Relaxed structures: V4Pd4AgAu3

Biaxial strain was applied to V4Pd4AgAu3 in the (001) plane. Positive strain is tensile. Indices refer to the conventional cell of the ordered crystal (C2). The atoms and the rest of the lattice relaxed, so that the only stress is the imposed one.

V4Pd4AgAu3 (C2), spin-polarized, relaxed in r2SCAN (doubtful):
{"group": "C2", "cell": {"a": 9.606, "b": 8.454, "c": 4.728, "beta": 106.09}, "sites": [["Ag", "2b", 0, 0.46, 0.5], ["Au", "2a", 0, 0.962, 0], ["Au", "4c", 0.2484, 0.2882, 0.7463], ["Pd", "2a", 0, 0.2868, 0], ["Pd", "2b", 0, 0.7832, 0.5], ["Pd", "4c", 0.2482, 0.4642, 0.2474], ["V", "2a", 0, 0.6256, 0], ["V", "2b", 0, 0.1185, 0.5], ["V", "4c", 0.2479, 0.1296, 0.2478]]}

V4Pd4AgAu3 (C2), -1% biaxial strain in the (001) plane, spin-polarized, relaxed in PBEsol:
{"group": "C2", "cell": {"a": 9.033, "b": 8.158, "c": 4.782, "beta": 99.58}, "sites": [["Ag", "2a", 0, 0.7097, 0], ["Au", "2b", 0, 0.2116, 0.5], ["Au", "4c", 0.2487, 0.5389, 0.2468], ["Pd", "2a", 0, 0.0363, 0], ["Pd", "2b", 0, 0.5401, 0.5], ["Pd", "4c", 0.2488, 0.7113, 0.7486], ["V", "2a", 0, 0.3687, 0], ["V", "2b", 0, 0.8738, 0.5], ["V", "4c", 0.2474, 0.3797, 0.7489]]}

V4Pd4AgAu3 (C2), -1% biaxial strain in the (001) plane, spin-polarized, relaxed in r2SCAN (doubtful):
{"group": "C2", "cell": {"a": 9.504, "b": 8.369, "c": 4.757, "beta": 104.72}, "sites": [["Ag", "2b", 0, 0.4596, 0.5], ["Au", "2a", 0, 0.9617, 0], ["Au", "4c", 0.2485, 0.2887, 0.7462], ["Pd", "2a", 0, 0.2881, 0], ["Pd", "2b", 0, 0.784, 0.5], ["Pd", "4c", 0.2485, 0.4631, 0.2477], ["V", "2a", 0, 0.6251, 0], ["V", "2b", 0, 0.1183, 0.5], ["V", "4c", 0.2479, 0.1299, 0.2476]]}

V4Pd4AgAu3 (C2), -0.5% biaxial strain in the (001) plane, spin-polarized, relaxed in PBEsol (doubtful):
{"group": "C2", "cell": {"a": 9.079, "b": 8.2, "c": 4.764, "beta": 99.97}, "sites": [["Ag", "2a", 0, 0.7098, 0], ["Au", "2b", 0, 0.2117, 0.5], ["Au", "4c", 0.2487, 0.5387, 0.2469], ["Pd", "2a", 0, 0.036, 0], ["Pd", "2b", 0, 0.5396, 0.5], ["Pd", "4c", 0.2488, 0.7118, 0.7485], ["V", "2a", 0, 0.3688, 0], ["V", "2b", 0, 0.874, 0.5], ["V", "4c", 0.2473, 0.3795, 0.749]]}

V4Pd4AgAu3 (C2), -0.5% biaxial strain in the (001) plane, spin-polarized, relaxed in r2SCAN (doubtful):
{"group": "C2", "cell": {"a": 9.555, "b": 8.411, "c": 4.743, "beta": 105.39}, "sites": [["Ag", "2b", 0, 0.4597, 0.5], ["Au", "2a", 0, 0.9619, 0], ["Au", "4c", 0.2485, 0.2884, 0.7463], ["Pd", "2a", 0, 0.2875, 0], ["Pd", "2b", 0, 0.7836, 0.5], ["Pd", "4c", 0.2484, 0.4636, 0.2475], ["V", "2a", 0, 0.6253, 0], ["V", "2b", 0, 0.1184, 0.5], ["V", "4c", 0.2478, 0.1298, 0.2477]]}

V4Pd4AgAu3 (C2), +0.5% biaxial strain in the (001) plane, spin-polarized, relaxed in PBEsol (doubtful):
{"group": "C2", "cell": {"a": 9.171, "b": 8.282, "c": 4.73, "beta": 100.78}, "sites": [["Ag", "2a", 0, 0.71, 0], ["Au", "2b", 0, 0.2118, 0.5], ["Au", "4c", 0.2487, 0.5384, 0.2471], ["Pd", "2a", 0, 0.0352, 0], ["Pd", "2b", 0, 0.5386, 0.5], ["Pd", "4c", 0.2487, 0.7126, 0.7483], ["V", "2a", 0, 0.3693, 0], ["V", "2b", 0, 0.8746, 0.5], ["V", "4c", 0.2472, 0.3792, 0.7492]]}

V4Pd4AgAu3 (C2), +0.5% biaxial strain in the (001) plane, spin-polarized, relaxed in r2SCAN (doubtful):
{"group": "C2", "cell": {"a": 9.661, "b": 8.496, "c": 4.714, "beta": 106.85}, "sites": [["Ag", "2b", 0, 0.4602, 0.5], ["Au", "2a", 0, 0.9622, 0], ["Au", "4c", 0.2483, 0.2879, 0.7463], ["Pd", "2a", 0, 0.2861, 0], ["Pd", "2b", 0, 0.7827, 0.5], ["Pd", "4c", 0.248, 0.4648, 0.2471], ["V", "2a", 0, 0.626, 0], ["V", "2b", 0, 0.1186, 0.5], ["V", "4c", 0.2479, 0.1294, 0.2477]]}

V4Pd4AgAu3 (C2), +1% biaxial strain in the (001) plane, spin-polarized, relaxed in PBEsol (doubtful):
{"group": "C2", "cell": {"a": 9.217, "b": 8.323, "c": 4.714, "beta": 101.21}, "sites": [["Ag", "2a", 0, 0.7102, 0], ["Au", "2b", 0, 0.2119, 0.5], ["Au", "4c", 0.2487, 0.5382, 0.2471], ["Pd", "2a", 0, 0.0349, 0], ["Pd", "2b", 0, 0.5382, 0.5], ["Pd", "4c", 0.2487, 0.7131, 0.7482], ["V", "2a", 0, 0.3695, 0], ["V", "2b", 0, 0.8749, 0.5], ["V", "4c", 0.2471, 0.379, 0.7493]]}

V4Pd4AgAu3 (C2), +1% biaxial strain in the (001) plane, spin-polarized, relaxed in r2SCAN (doubtful):
{"group": "C2", "cell": {"a": 9.716, "b": 8.538, "c": 4.699, "beta": 107.75}, "sites": [["Ag", "2b", 0, 0.4605, 0.5], ["Au", "2a", 0, 0.9622, 0], ["Au", "4c", 0.2481, 0.2876, 0.7463], ["Pd", "2a", 0, 0.2852, 0], ["Pd", "2b", 0, 0.7823, 0.5], ["Pd", "4c", 0.2476, 0.4654, 0.247], ["V", "2a", 0, 0.6265, 0], ["V", "2b", 0, 0.1187, 0.5], ["V", "4c", 0.2478, 0.1292, 0.2478]]}

V4Pd4AgAu3 (C2), +1% biaxial strain in the (001) plane, other dimensions held, spin-polarized, relaxed in PBEsol (doubtful):
{"group": "C2", "cell": {"a": 9.217, "b": 8.323, "c": 4.748, "beta": 100.47}, "sites": [["Ag", "2a", 0, 0.7099, 0], ["Au", "2b", 0, 0.2118, 0.5], ["Au", "4c", 0.2487, 0.5384, 0.247], ["Pd", "2a", 0, 0.0352, 0], ["Pd", "2b", 0, 0.5386, 0.5], ["Pd", "4c", 0.2487, 0.7126, 0.7482], ["V", "2a", 0, 0.3692, 0], ["V", "2b", 0, 0.8748, 0.5], ["V", "4c", 0.2469, 0.3792, 0.7491]]}

V4Pd4AgAu3 (C2), +1% biaxial strain in the (001) plane, other dimensions held, spin-polarized, relaxed in r2SCAN (doubtful):
{"group": "C2", "cell": {"a": 9.705, "b": 8.538, "c": 4.73, "beta": 106.23}, "sites": [["Ag", "2b", 0, 0.4599, 0.5], ["Au", "2a", 0, 0.9621, 0], ["Au", "4c", 0.2484, 0.2879, 0.7462], ["Pd", "2a", 0, 0.286, 0], ["Pd", "2b", 0, 0.7826, 0.5], ["Pd", "4c", 0.2479, 0.4648, 0.2469], ["V", "2a", 0, 0.6262, 0], ["V", "2b", 0, 0.1186, 0.5], ["V", "4c", 0.2477, 0.1295, 0.2472]]}
